Monoclinic CdHgZn2TeSe3 from first principles

This crystal was built from CdHgZn2Te4 (Pm; itself made from ZnTe by substitution) by replacing 75% of the Te by Se in an ordered pattern.

Method
The geometry is from PBEsol (VASP, 450 eV cutoff) under symmetry constraints. Single-point runs followed with the hybrid HSE06 (VASP). Values from the machine-learned potential PET-MAD-S 1.6 follow a separate relaxation.

Computing times, on virtual CPUs of a shared Intel Xeon server
Method | k-points | One run
PBEsol (VASP) | 3×6×3 | 2 min on 1 CPU
HSE06 (VASP) | 2×3×2 | 1.7 min on 6 CPUs
HSE12 (VASP) | 2×3×2 | 95 s on 6 CPUs
PET-MAD-S 1.6 | n/a | under 1 s on 1 CPU
One run is the wall time to compute the 8-atom cell from scratch, at fixed geometry with those k-points, plus any analysis of its bands, orbitals and charges, which differs between methods.

Spin-orbit coupling is left out of the properties listed below, though the crystal holds Hg and Te.

Properties
Method | Band gap (eV) | Formation energy (eV/atom) | Volume per atom (Å³) | Bulk modulus (GPa)
PBEsol | 0.00 | −0.421 | 26.76 | n/a
HSE06 | 0.79 | n/a | n/a | n/a
PET-MAD-S 1.6 | n/a | −0.590 | 27.31 | 49

It has no band gap in PBEsol. GAM in the program VASP disagrees on the volume per atom, giving 30.15 Å³. The hybrid HSE12 in the program VASP disagrees on the band gap, giving 1.09 eV.

Stability
At 0 K, PBEsol finds a vibration that is very soft or unstable, though GAM in the program VASP finds no imaginary vibration at the zone centre. Its PBEsol energy of mixing from CdHgZn2Te4 and CdHgZn2Se4 in the Pm structure is +21 meV/atom.

Structure
{"space_group": "Pm (No. 6)", "abc_angstrom": [7.009, 4.199, 7.273], "angles": [90, 90.01, 90], "sites": [["Zn", "1a", 0.9976, 0, 0.6677], ["Zn", "1b", 0.0214, 0.5, 0.1656], ["Cd", "1b", 0.4849, 0.5, 0.818], ["Se", "1a", 0.647, 0, 0.6723], ["Se", "1b", 0.1095, 0.5, 0.8289], ["Te", "1b", 0.6483, 0.5, 0.1624], ["Se", "1a", 0.1086, 0, 0.3377], ["Hg", "1a", 0.4828, 0, 0.3474]]}